Relaxed structures: La4Bi3Te

In La4Bi3Te, one Bi atom in 12 (site 1 of 2) was replaced by Fe or Ge. All runs used one cell of 32 atoms, in which the atoms and the lattice relaxed.

La4Bi3Te (I4/mmm), relaxed in PBEsol:
{"group": "I4/mmm", "cell": {"a": 6.515, "c": 13.038}, "sites": [["Bi", "2a", 0, 0, 0], ["Bi", "4d", 0, 0.5, 0.25], ["La", "4c", 0, 0.5, 0], ["La", "4e", 0, 0, 0.2495], ["Te", "2b", 0, 0, 0.5]]}

La4Bi3Te (I4/mmm), relaxed in r2SCAN+rVV10:
{"group": "I4/mmm", "cell": {"a": 6.583, "c": 13.172}, "sites": [["Bi", "2a", 0, 0, 0], ["Bi", "4d", 0, 0.5, 0.25], ["La", "4c", 0, 0.5, 0], ["La", "4e", 0, 0, 0.2486], ["Te", "2b", 0, 0, 0.5]]}

La4Bi3Te (I4/mmm), relaxed in HSE06:
{"group": "I4/mmm", "cell": {"a": 6.586, "c": 13.182}, "sites": [["Bi", "2a", 0, 0, 0], ["Bi", "4d", 0, 0.5, 0.25], ["La", "4c", 0, 0.5, 0], ["La", "4e", 0, 0, 0.2484], ["Te", "2b", 0, 0, 0.5]]}

Fe substituting for Bi (site 1 of 2) in La4Bi3Te (I4/mmm), 1 in 12, relaxed in r2SCAN:
{"group": "I4mm", "cell": {"a": 9.321, "c": 26.394}, "sites": [["Bi", "2a", 0, 0, 0.5002], ["Bi", "4b", 0, 0.5, 0.2508], ["Bi", "8c", 0.2493, 0.2493, 0.1258], ["Bi", "8c", 0.2497, 0.2497, 0.8759], ["Fe", "2a", 0, 0, 0.0065], ["La", "2a", 0, 0, 0.0891], ["La", "2a", 0, 0, 0.3775], ["La", "2a", 0, 0, 0.6233], ["La", "2a", 0, 0, 0.8869], ["La", "4b", 0, 0.5, 0.1262], ["La", "4b", 0, 0.5, 0.3757], ["La", "8c", 0.236, 0.236, 0.0015], ["La", "8c", 0.2489, 0.2489, 0.2508], ["Te", "2a", 0, 0, 0.2505], ["Te", "2a", 0, 0, 0.7527], ["Te", "4b", 0, 0.5, 0.0009]]}

Fe substituting for Bi (site 1 of 2) in La4Bi3Te (I4/mmm), 1 in 12, relaxed in PBEsol:
{"group": "I4mm", "cell": {"a": 9.167, "c": 25.966}, "sites": [["Bi", "2a", 0, 0, 0.5002], ["Bi", "4b", 0, 0.5, 0.2508], ["Bi", "8c", 0.249, 0.249, 0.1258], ["Bi", "8c", 0.2497, 0.2497, 0.8761], ["Fe", "2a", 0, 0, 0.0067], ["La", "2a", 0, 0, 0.0913], ["La", "2a", 0, 0, 0.3761], ["La", "2a", 0, 0, 0.6247], ["La", "2a", 0, 0, 0.8843], ["La", "4b", 0, 0.5, 0.1258], ["La", "4b", 0, 0.5, 0.3761], ["La", "8c", 0.2357, 0.2357, 0.0016], ["La", "8c", 0.2488, 0.2488, 0.251], ["Te", "2a", 0, 0, 0.2485], ["Te", "2a", 0, 0, 0.7531], ["Te", "4b", 0, 0.5, 0.0009]]}

Fe substituting for Bi (site 1 of 2) in La4Bi3Te (I4/mmm), 1 in 12, relaxed in r2SCAN+rVV10:
{"group": "I4mm", "cell": {"a": 9.271, "c": 26.24}, "sites": [["Bi", "2a", 0, 0, 0.5002], ["Bi", "4b", 0, 0.5, 0.2508], ["Bi", "8c", 0.2493, 0.2493, 0.1258], ["Bi", "8c", 0.2497, 0.2497, 0.8759], ["Fe", "2a", 0, 0, 0.0067], ["La", "2a", 0, 0, 0.0902], ["La", "2a", 0, 0, 0.377], ["La", "2a", 0, 0, 0.6236], ["La", "2a", 0, 0, 0.8862], ["La", "4b", 0, 0.5, 0.1262], ["La", "4b", 0, 0.5, 0.3757], ["La", "8c", 0.2359, 0.2359, 0.0015], ["La", "8c", 0.2489, 0.2489, 0.2508], ["Te", "2a", 0, 0, 0.2494], ["Te", "2a", 0, 0, 0.7529], ["Te", "4b", 0, 0.5, 0.0009]]}

Fe substituting for Bi (site 1 of 2) in La4Bi3Te (I4/mmm), 1 in 12, relaxed in HSE06:
{"group": "I4mm", "cell": {"a": 9.277, "c": 26.27}, "sites": [["Bi", "2a", 0, 0, 0.5001], ["Bi", "4b", 0, 0.5, 0.2509], ["Bi", "8c", 0.2491, 0.2491, 0.1257], ["Bi", "8c", 0.2497, 0.2497, 0.8761], ["Fe", "2a", 0, 0, 0.0071], ["La", "2a", 0, 0, 0.0895], ["La", "2a", 0, 0, 0.377], ["La", "2a", 0, 0, 0.6236], ["La", "2a", 0, 0, 0.8843], ["La", "4b", 0, 0.5, 0.1263], ["La", "4b", 0, 0.5, 0.3757], ["La", "8c", 0.2369, 0.2369, 0.0017], ["La", "8c", 0.2487, 0.2487, 0.251], ["Te", "2a", 0, 0, 0.2498], ["Te", "2a", 0, 0, 0.7524], ["Te", "4b", 0, 0.5, 0.001]]}

Ge substituting for Bi (site 1 of 2) in La4Bi3Te (I4/mmm), 1 in 12, relaxed in r2SCAN:
{"group": "I4/mmm", "cell": {"a": 9.331, "c": 26.418}, "sites": [["Bi", "2b", 0, 0, 0.5], ["Bi", "4d", 0, 0.5, 0.25], ["Bi", "16m", 0.2499, 0.2499, 0.3749], ["Ge", "2a", 0, 0, 0], ["La", "4e", 0, 0, 0.1182], ["La", "4e", 0, 0, 0.3768], ["La", "8f", 0.25, 0.25, 0.25], ["La", "8g", 0, 0.5, 0.1255], ["La", "8h", 0.2401, 0.2401, 0], ["Te", "4c", 0, 0.5, 0], ["Te", "4e", 0, 0, 0.2485]]}

Ge substituting for Bi (site 1 of 2) in La4Bi3Te (I4/mmm), 1 in 12, relaxed in PBEsol:
{"group": "I4/mmm", "cell": {"a": 9.185, "c": 25.999}, "sites": [["Bi", "2b", 0, 0, 0.5], ["Bi", "4d", 0, 0.5, 0.25], ["Bi", "16m", 0.2499, 0.2499, 0.3749], ["Ge", "2a", 0, 0, 0], ["La", "4e", 0, 0, 0.1192], ["La", "4e", 0, 0, 0.3757], ["La", "8f", 0.25, 0.25, 0.25], ["La", "8g", 0, 0.5, 0.1249], ["La", "8h", 0.2407, 0.2407, 0], ["Te", "4c", 0, 0.5, 0], ["Te", "4e", 0, 0, 0.2481]]}

Ge substituting for Bi (site 1 of 2) in La4Bi3Te (I4/mmm), 1 in 12, relaxed in r2SCAN+rVV10:
{"group": "I4/mmm", "cell": {"a": 9.281, "c": 26.274}, "sites": [["Bi", "2b", 0, 0, 0.5], ["Bi", "4d", 0, 0.5, 0.25], ["Bi", "16m", 0.2499, 0.2499, 0.3749], ["Ge", "2a", 0, 0, 0], ["La", "4e", 0, 0, 0.1185], ["La", "4e", 0, 0, 0.3765], ["La", "8f", 0.25, 0.25, 0.25], ["La", "8g", 0, 0.5, 0.1254], ["La", "8h", 0.2404, 0.2404, 0], ["Te", "4c", 0, 0.5, 0], ["Te", "4e", 0, 0, 0.2484]]}

Ge substituting for Bi (site 1 of 2) in La4Bi3Te (I4/mmm), 1 in 12, relaxed in HSE06:
{"group": "I4/mmm", "cell": {"a": 9.287, "c": 26.294}, "sites": [["Bi", "2b", 0, 0, 0.5], ["Bi", "4d", 0, 0.5, 0.25], ["Bi", "16m", 0.2499, 0.2499, 0.3749], ["Ge", "2a", 0, 0, 0], ["La", "4e", 0, 0, 0.1184], ["La", "4e", 0, 0, 0.3767], ["La", "8f", 0.25, 0.25, 0.25], ["La", "8g", 0, 0.5, 0.1254], ["La", "8h", 0.2404, 0.2404, 0], ["Te", "4c", 0, 0.5, 0], ["Te", "4e", 0, 0, 0.2485]]}
